Relaxed structures: AgNCO

In AgNCO, one Ag atom in 8 was replaced by Li or Cr. All runs used one cell of 32 atoms, in which the atoms and the lattice relaxed.

Li substituting for Ag in AgNCO (Cmcm), 1 in 8, relaxed in r2SCAN+rVV10:
32
Lattice="5.632 -5.2912 -0.0992 1.8689 5.388 5.9669 -1.8069 -5.0846 5.6646" pbc="T T T"
Li 0 0 0
O 1.507 -1.221 1.035
N 1.656 -2.438 1.209
C 5.68 -3.666 1.735
Ag 1.913 -5.188 2.783
Ag 3.75 0.048 2.934
Ag 0.126 -0.088 3.035
C 2.001 -6.791 4.165
N 1.912 2.616 4.341
O 3.734 -3.884 4.418
N 3.752 -2.653 4.399
C -0.004 -1.642 4.437
C 3.764 -1.478 4.381
N -0.172 -2.796 4.58
O 1.998 1.393 4.553
O -0.31 -4.022 4.704
Ag 1.855 -5.159 5.679
Ag 0.031 0.152 5.816
Ag 3.839 0.171 5.853
O 6.004 -0.965 6.828
O 3.696 -6.381 6.98
N 5.866 -2.192 6.952
C 5.698 -3.346 7.096
N 1.942 -2.334 7.133
O 1.96 -1.104 7.115
N 3.782 -7.603 7.191
C 1.93 -3.51 7.151
C 3.693 1.803 7.367
Ag 5.568 -4.899 8.497
C 0.014 -1.322 9.797
N 4.038 -2.55 10.323
O 4.187 -3.767 10.497

Li substituting for Ag in AgNCO (Cmcm), 1 in 8, relaxed in rVV10:
32
Lattice="5.8186 -5.3292 -0.1281 1.9265 5.4521 6.1077 -1.864 -5.0888 5.7479" pbc="T T T"
Li 0 0 0
O 1.531 -1.237 1.034
N 1.696 -2.467 1.204
C 5.857 -3.673 1.752
Ag 1.977 -5.209 2.81
Ag 3.873 0.061 2.99
Ag 0.101 -0.061 3.089
C 2.069 -6.796 4.233
N 1.974 2.64 4.437
O 3.859 -3.885 4.508
N 3.888 -2.64 4.491
C -0.03 -1.621 4.509
C 3.912 -1.455 4.474
N -0.208 -2.78 4.672
O 2.057 1.4 4.654
O -0.35 -4.02 4.817
Ag 1.888 -5.161 5.761
Ag 0.031 0.182 5.928
Ag 3.993 0.195 5.967
O 6.231 -0.946 6.911
O 3.824 -6.366 7.073
N 6.089 -2.186 7.055
C 5.912 -3.344 7.219
N 1.994 -2.326 7.237
O 2.022 -1.081 7.22
N 3.907 -7.606 7.291
C 1.969 -3.511 7.253
C 3.813 1.83 7.494
Ag 5.78 -4.905 8.638
C 0.025 -1.293 9.975
N 4.185 -2.499 10.523
O 4.35 -3.729 10.693

Cr substituting for Ag in AgNCO (Cmcm), 1 in 8, spin-polarized, relaxed in r2SCAN+rVV10:
32
Lattice="5.3256 -5.819 -0.0684 1.5042 5.5062 6.24 -1.3648 -5.1336 5.8417" pbc="T T T"
Cr 0 0 0
N 1.692 -2.763 1.41
O 1.548 -1.537 1.384
C 5.326 -4.382 1.546
Ag 1.98 -5.476 2.887
Ag 3.415 -0.156 3.086
Ag 0.242 -0.002 3.211
C 2.139 -7.02 4.335
O 3.806 -3.903 4.407
N 3.599 -2.706 4.575
O 1.93 1.689 4.575
N 1.705 2.901 4.607
O 0.042 -3.955 4.698
N 0.064 -2.709 4.736
C 3.401 -1.551 4.713
C 0.109 -1.535 4.716
Ag 2.185 -5.466 5.833
Ag 0.07 0.186 6.041
Ag 3.28 0.02 6.18
C 2.064 -3.895 7.3
C 5.356 -3.911 7.298
N 5.401 -2.737 7.277
O 5.423 -1.491 7.315
N 3.76 -8.347 7.407
O 3.535 -7.135 7.438
N 1.866 -2.74 7.438
O 1.659 -1.544 7.606
C 3.326 1.574 7.678
Ag 5.223 -5.444 8.803
C 0.139 -1.064 10.468
O 3.917 -3.909 10.629
N 3.773 -2.684 10.603

Cr substituting for Ag in AgNCO (Cmcm), 1 in 8, spin-polarized, relaxed in rVV10:
32
Lattice="5.4248 -5.9379 -0.1005 1.4849 5.6068 6.5038 -1.2979 -5.1234 5.985" pbc="T T T"
Cr 0 0 0
N 1.725 -2.868 1.404
O 1.572 -1.63 1.433
C 5.364 -4.534 1.501
Ag 2.063 -5.531 2.942
Ag 3.455 -0.166 3.202
Ag 0.143 -0.023 3.272
C 2.269 -7.012 4.488
O 3.915 -3.882 4.501
O 1.894 1.805 4.647
N 3.677 -2.683 4.71
N 1.707 3.024 4.78
O 0.093 -3.929 4.941
C 0.123 -1.479 4.888
C 3.441 -1.527 4.874
N 0.079 -2.66 4.991
Ag 2.322 -5.482 6.021
Ag 0.094 0.242 6.244
Ag 3.289 0.028 6.367
N 5.533 -2.795 7.397
O 5.519 -1.526 7.447
C 5.488 -3.976 7.5
C 2.17 -3.927 7.514
N 3.904 -8.478 7.608
O 3.718 -7.26 7.742
N 1.935 -2.771 7.679
O 1.697 -1.573 7.887
C 3.342 1.557 7.9
Ag 5.469 -5.432 9.116
C 0.248 -0.921 10.887
O 4.04 -3.824 10.956
N 3.887 -2.587 10.985
